Crystal record: FeNi4Ga3 (P4/mmm)

This crystal was derived from FeNi4Zn3 (P4/mmm) by replacing Zn by Ga.

How was it computed?
VASP relaxed the cell in PBEsol, with PBE PAW potentials (Fe, Ni, Ga_d), a 500 eV cutoff, Gaussian smearing of 0.1 eV.

Computing times, on virtual CPUs of a shared AMD EPYC server
Method | k-points | One run
PBEsol (VASP) | 15×15×3 | not given
PBEsol+DMFT (w2dynamics) | 16×16×4 | 22 min on 8 CPUs
One run is the wall time to compute the 8-atom cell from scratch, at fixed geometry with those k-points, plus any analysis of its bands, orbitals and charges, which differs between methods. DMFT's k-points and times are for primitive cells, which can have fewer atoms, and one run covers its bands and all the iterations of its loop.

The density of states is a broadened average over interpolated bands, and can be 20% or more from the value at the Fermi level itself. The spins were started parallel, and another order may lie lower.

Where are the atoms?
The crystal is tetragonal (P4/mmm). Its primitive cell in extended XYZ format, in Å:
8
Lattice="-2.7185 0 0 0 -2.7185 0 0 0 12.6039" pbc="T T T"
Fe 0 0 0
Ni -1.359 -1.359 1.568
Ni -1.359 -1.359 11.036
Ni -1.359 -1.359 4.712
Ni -1.359 -1.359 7.892
Ga 0 0 6.302
Ga 0 0 3.117
Ga 0 0 9.487

What does the calculation predict?
Property | PBEsol
Formation energy (eV/atom) | −0.296
Spin moment per atom (μB) | 0.41
Volume per atom (Å³) | 11.64
Density of states at E_F (states/eV per atom) | 0.70

It has no band gap in PBEsol, and the states at the Fermi level are mainly Ni d and Fe d. The machine-learned potential MACE-MPA-0 has no result, as it relaxes the crystal to another structure. Dynamical mean-field theory (PBEsol+DMFT in w2dynamics; U = 6.6 eV and J = 0.82 eV on Fe d; U = 8.5 eV and J = 0.93 eV on Ni d) describes the paramagnet at 600 K. Such results depend on U and J. The paramagnet is a bad metal, in which d electrons of Fe scatter too strongly to form quasiparticles, so it has no mass enhancement. It has unscreened d moments of up to 2.5 μB.